Relaxed structures: HfZr2TiSi4

Biaxial strain was applied to HfZr2TiSi4 in the (001) plane. Positive strain is tensile. Indices refer to the conventional cell of the ordered crystal (Pm). The atoms and the rest of the lattice relaxed, so that the only stress is the imposed one.

HfZr2TiSi4 (Pm), -1% biaxial strain in the (001) plane, relaxed in r2SCAN (VASP):
{"group": "Pm", "cell": {"a": 6.793, "b": 3.709, "c": 10.495, "beta": 90.09}, "sites": [["Hf", "1a", 0.6715, 0, 0.6838], ["Hf", "1b", 0.8227, 0.5, 0.4383], ["Si", "1a", 0.0427, 0, 0.8128], ["Si", "1a", 0.0568, 0, 0.3259], ["Si", "1a", 0.5291, 0, 0.4294], ["Si", "1a", 0.5448, 0, 0.9319], ["Si", "1b", 0.4433, 0.5, 0.5647], ["Si", "1b", 0.4574, 0.5, 0.0726], ["Si", "1b", 0.9622, 0.5, 0.6747], ["Si", "1b", 0.964, 0.5, 0.1876], ["Ti", "1a", 0.1733, 0, 0.5617], ["Ti", "1b", 0.3247, 0.5, 0.3139], ["Zr", "1a", 0.1752, 0, 0.0633], ["Zr", "1a", 0.6758, 0, 0.1917], ["Zr", "1b", 0.3272, 0.5, 0.8102], ["Zr", "1b", 0.8293, 0.5, 0.9376]]}

HfZr2TiSi4 (Pm), -1% biaxial strain in the (001) plane, relaxed in PBE (VASP):
{"group": "Pm", "cell": {"a": 6.812, "b": 3.723, "c": 10.523, "beta": 90.08}, "sites": [["Hf", "1a", 0.6715, 0, 0.6838], ["Hf", "1b", 0.8223, 0.5, 0.4379], ["Si", "1a", 0.0431, 0, 0.8138], ["Si", "1a", 0.0573, 0, 0.3263], ["Si", "1a", 0.5285, 0, 0.4286], ["Si", "1a", 0.5451, 0, 0.9316], ["Si", "1b", 0.4424, 0.5, 0.5652], ["Si", "1b", 0.4572, 0.5, 0.0733], ["Si", "1b", 0.9627, 0.5, 0.6746], ["Si", "1b", 0.9638, 0.5, 0.1867], ["Ti", "1a", 0.1732, 0, 0.5618], ["Ti", "1b", 0.3246, 0.5, 0.3136], ["Zr", "1a", 0.1755, 0, 0.0635], ["Zr", "1a", 0.6762, 0, 0.1913], ["Zr", "1b", 0.3272, 0.5, 0.8106], ["Zr", "1b", 0.8292, 0.5, 0.9375]]}

HfZr2TiSi4 (Pm), -2% biaxial strain in the (001) plane, relaxed in r2SCAN (VASP):
{"group": "Pm", "cell": {"a": 6.724, "b": 3.672, "c": 10.551, "beta": 90.08}, "sites": [["Hf", "1a", 0.6703, 0, 0.6841], ["Hf", "1b", 0.8245, 0.5, 0.4388], ["Si", "1a", 0.0428, 0, 0.8124], ["Si", "1a", 0.0577, 0, 0.3255], ["Si", "1a", 0.5293, 0, 0.4298], ["Si", "1a", 0.5453, 0, 0.9323], ["Si", "1b", 0.4423, 0.5, 0.5645], ["Si", "1b", 0.4572, 0.5, 0.072], ["Si", "1b", 0.962, 0.5, 0.675], ["Si", "1b", 0.9637, 0.5, 0.1882], ["Ti", "1a", 0.1716, 0, 0.5611], ["Ti", "1b", 0.3262, 0.5, 0.3133], ["Zr", "1a", 0.1738, 0, 0.0627], ["Zr", "1a", 0.674, 0, 0.1925], ["Zr", "1b", 0.3287, 0.5, 0.8098], ["Zr", "1b", 0.8306, 0.5, 0.9382]]}

HfZr2TiSi4 (Pm), -2% biaxial strain in the (001) plane, relaxed in PBE (VASP):
{"group": "Pm", "cell": {"a": 6.743, "b": 3.686, "c": 10.58, "beta": 90.08}, "sites": [["Hf", "1a", 0.6702, 0, 0.6841], ["Hf", "1b", 0.8241, 0.5, 0.4385], ["Si", "1a", 0.0432, 0, 0.8133], ["Si", "1a", 0.0583, 0, 0.3258], ["Si", "1a", 0.5287, 0, 0.429], ["Si", "1a", 0.5455, 0, 0.932], ["Si", "1b", 0.4415, 0.5, 0.565], ["Si", "1b", 0.4571, 0.5, 0.0727], ["Si", "1b", 0.9626, 0.5, 0.6748], ["Si", "1b", 0.9635, 0.5, 0.1873], ["Ti", "1a", 0.1715, 0, 0.5612], ["Ti", "1b", 0.3261, 0.5, 0.3129], ["Zr", "1a", 0.1741, 0, 0.0628], ["Zr", "1a", 0.6744, 0, 0.1921], ["Zr", "1b", 0.3287, 0.5, 0.8102], ["Zr", "1b", 0.8306, 0.5, 0.9382]]}

HfZr2TiSi4 (Pm), -3% biaxial strain in the (001) plane, relaxed in r2SCAN (VASP):
{"group": "Pm", "cell": {"a": 6.655, "b": 3.634, "c": 10.61, "beta": 90.07}, "sites": [["Hf", "1a", 0.6692, 0, 0.6844], ["Hf", "1b", 0.8261, 0.5, 0.4394], ["Si", "1a", 0.0429, 0, 0.8119], ["Si", "1a", 0.0587, 0, 0.3251], ["Si", "1a", 0.5294, 0, 0.4302], ["Si", "1a", 0.5456, 0, 0.9328], ["Si", "1b", 0.4414, 0.5, 0.5643], ["Si", "1b", 0.4571, 0.5, 0.0713], ["Si", "1b", 0.9619, 0.5, 0.6751], ["Si", "1b", 0.9634, 0.5, 0.1888], ["Ti", "1a", 0.1701, 0, 0.5606], ["Ti", "1b", 0.3276, 0.5, 0.3127], ["Zr", "1a", 0.1724, 0, 0.0621], ["Zr", "1a", 0.6723, 0, 0.1933], ["Zr", "1b", 0.3301, 0.5, 0.8093], ["Zr", "1b", 0.8319, 0.5, 0.9387]]}

HfZr2TiSi4 (Pm), -3% biaxial strain in the (001) plane, relaxed in PBE (VASP):
{"group": "Pm", "cell": {"a": 6.674, "b": 3.648, "c": 10.64, "beta": 90.07}, "sites": [["Hf", "1a", 0.6691, 0, 0.6844], ["Hf", "1b", 0.8257, 0.5, 0.4391], ["Si", "1a", 0.0432, 0, 0.8129], ["Si", "1a", 0.0592, 0, 0.3254], ["Si", "1a", 0.5287, 0, 0.4295], ["Si", "1a", 0.5458, 0, 0.9324], ["Si", "1b", 0.4406, 0.5, 0.5648], ["Si", "1b", 0.457, 0.5, 0.0721], ["Si", "1b", 0.9625, 0.5, 0.6749], ["Si", "1b", 0.9633, 0.5, 0.188], ["Ti", "1a", 0.17, 0, 0.5607], ["Ti", "1b", 0.3276, 0.5, 0.3123], ["Zr", "1a", 0.1727, 0, 0.0622], ["Zr", "1a", 0.6727, 0, 0.193], ["Zr", "1b", 0.3301, 0.5, 0.8096], ["Zr", "1b", 0.8319, 0.5, 0.9388]]}

HfZr2TiSi4 (Pm), -3% biaxial strain in the (001) plane, other dimensions held, relaxed in r2SCAN (VASP):
{"group": "Pm", "cell": {"a": 6.655, "b": 3.634, "c": 10.441, "beta": 90.09}, "sites": [["Hf", "1a", 0.67, 0, 0.6842], ["Hf", "1b", 0.8243, 0.5, 0.4388], ["Si", "1a", 0.043, 0, 0.8123], ["Si", "1a", 0.0581, 0, 0.3256], ["Si", "1a", 0.5285, 0, 0.4297], ["Si", "1a", 0.5456, 0, 0.9325], ["Si", "1b", 0.4416, 0.5, 0.5644], ["Si", "1b", 0.4573, 0.5, 0.072], ["Si", "1b", 0.9622, 0.5, 0.675], ["Si", "1b", 0.964, 0.5, 0.1883], ["Ti", "1a", 0.1712, 0, 0.5611], ["Ti", "1b", 0.3264, 0.5, 0.3129], ["Zr", "1a", 0.1738, 0, 0.0626], ["Zr", "1a", 0.6741, 0, 0.1926], ["Zr", "1b", 0.329, 0.5, 0.8098], ["Zr", "1b", 0.8311, 0.5, 0.9383]]}

HfZr2TiSi4 (Pm), -3% biaxial strain in the (001) plane, other dimensions held, relaxed in PBE (VASP):
{"group": "Pm", "cell": {"a": 6.674, "b": 3.648, "c": 10.467, "beta": 90.09}, "sites": [["Hf", "1a", 0.67, 0, 0.6842], ["Hf", "1b", 0.8238, 0.5, 0.4385], ["Si", "1a", 0.0434, 0, 0.8131], ["Si", "1a", 0.0587, 0, 0.3259], ["Si", "1a", 0.5279, 0, 0.429], ["Si", "1a", 0.5458, 0, 0.9322], ["Si", "1b", 0.4408, 0.5, 0.5648], ["Si", "1b", 0.4572, 0.5, 0.0727], ["Si", "1b", 0.9627, 0.5, 0.6748], ["Si", "1b", 0.9638, 0.5, 0.1875], ["Ti", "1a", 0.1711, 0, 0.5612], ["Ti", "1b", 0.3263, 0.5, 0.3126], ["Zr", "1a", 0.174, 0, 0.0627], ["Zr", "1a", 0.6745, 0, 0.1923], ["Zr", "1b", 0.329, 0.5, 0.8102], ["Zr", "1b", 0.8311, 0.5, 0.9384]]}
